Computed properties of NaAg3TiTe4 (P-43m)

The starting structure is a calculated one, made by putting other elements into a structure from the Materials Project or the Crystallography Open Database and relaxing it with the learned potential PET-OMat.

The geometry is from r2SCAN (VASP, 500 eV cutoff) under symmetry constraints. Single-point runs followed with the hybrid HSE06 (VASP) and PBEsol+SOC (VASP). Values from PBEsol (VASP) follow a separate relaxation.

Computing times, on virtual CPUs of a shared Intel Xeon server
Method | k-points | One run
r2SCAN (VASP) | 5×5×5 | not given
r2SCAN (GPAW) | 5×5×5 | 7.4 min on 8 CPUs
PBEsol (VASP) | 5×5×5 | not given
PBEsol+SOC (VASP) | 5×5×5 | not given
MS2 (GPAW) | 5×5×5 | 3.2 min on 2 CPUs
TASK (GPAW) | 5×5×5 | 1.8 min on 2 CPUs
sX-LDA (VASP) | 3×3×3 | not given
HSE06 (VASP) | 6×6×6 | not given
PBEsol+DMFT (w2dynamics) | 6×6×6 | not given
One run is the wall time to compute the 9-atom cell from scratch, at fixed geometry with those k-points, plus any analysis of its bands, orbitals and charges, which differs between methods. HSE06 (VASP) takes its exact exchange from every second k-point along each axis. DMFT's k-points and times are for primitive cells, which can have fewer atoms, and one run covers its bands and all the iterations of its loop.

Property | r2SCAN | HSE06 | PBEsol | PBEsol+SOC
Band gap (eV) | 1.26 | 1.87 | 1.05 | 0.94
Formation energy (eV/atom) | −0.543 | n/a | −0.402 | n/a
Volume per atom (Å³) | 31.69 | n/a | 30.38 | n/a
Harmonic-mean electron mass (m_e) | 1.765 | n/a | 1.488 | 1.537
Harmonic-mean hole mass (m_e) | 0.49 | n/a | 0.44 | 0.44

In r2SCAN the gap is indirect; the valence edge is mainly Te p and Ag d; the conduction edge is mainly Ti d. TASK in the program GPAW disagrees on the harmonic-mean electron mass, giving 2.221 m_e. Dynamical mean-field theory (PBEsol+DMFT in w2dynamics; U = 3.7 eV and J = 0.57 eV on Ti d; a static U of 2 eV on Te p) describes the paramagnet at 600 K. Such results depend on U and J, and a gap is typically 0.6 eV off. The paramagnet is an insulator, whose states are 8% Ti d just below the gap and 69% just above. It has a gap of about 1.0 eV and no large unscreened d moment.

At 0 K, the machine-learned potential SevenNet-l3i5 finds no imaginary vibration in a supercell of 72 atoms.

data_NaAg3TiTe4
_symmetry_space_group_name_H-M 'P-43m'
_symmetry_Int_Tables_number 215
_cell_length_a 6.583
_cell_length_b 6.583
_cell_length_c 6.583
_cell_angle_alpha 90
_cell_angle_beta 90
_cell_angle_gamma 90
loop_
_atom_site_label
_atom_site_fract_x
_atom_site_fract_y
_atom_site_fract_z
Na1 0 0 0
Ti1 0.5 0.5 0.5
Ag1 0 0.5 0.5
Te1 0.2674 0.2674 0.2674

Na has 4 Te at 3.05 Å.